Trigonal Ti3Hf3C4Si2 from first principles

Ti3Hf3C4Si2 was modelled from Ti3Ta3C4Si2 (P3m1; itself made from Ti3C2Si by substitution) by replacing Ta by Hf.

We optimised the atoms and lattice with plane-wave PBEsol in VASP, keeping the symmetry. For comparison we relaxed it with the machine-learned potential SevenNet-l3i5.

Computing times, on virtual CPUs of a shared server
Method | k-points | One run
PBEsol (VASP) | 12×12×2 | 2.9 min on 2 CPUs
r2SCAN (VASP) | 12×12×2 | 5.3 min on 4 CPUs
SevenNet-l3i5 | n/a | under 1 s on 1 CPU
One run is the wall time to compute the 12-atom cell from scratch, at fixed geometry with those k-points, plus any analysis of its bands, orbitals and charges, which differs between methods.

The density of states is a broadened average over interpolated bands, and can be 20% or more from the value at the Fermi level itself. The formation energy's elemental references include diamond-cubic C.

The crystal is trigonal (P3m1). Its primitive cell in POSCAR format:
Ti3Hf3C4Si2
1.0
1.5812 0 2.7387
-3.1624 0 0
0 -18.0483 0
C Si Ti Hf
4 2 3 3
Direct
0.3333 0.6667 0.4148
0.6667 0.3333 0.9396
0.3333 0.6667 0.0776
0.6667 0.3333 0.5683
0 0 0.7539
0 0 0.2461
0.6667 0.3333 0.3554
0.6667 0.3333 0.1361
0 0 0.0079
0.3333 0.6667 0.872
0.3333 0.6667 0.6364
0 0 0.492

Formation energy (eV/atom): PBEsol gives −0.902, SevenNet-l3i5 gives −0.868
Volume per atom (Å³): PBEsol gives 13.03, SevenNet-l3i5 gives 13.45
Bulk modulus (GPa): SevenNet-l3i5 gives 176
Density of states within 0.4 eV of E_F (states/eV per atom): PBEsol gives 0.28

It has no band gap in PBEsol, and the states at the Fermi level are mainly Ti d and Hf d.

At 0 K, SevenNet-l3i5 finds no imaginary vibration in a supercell of 48 atoms.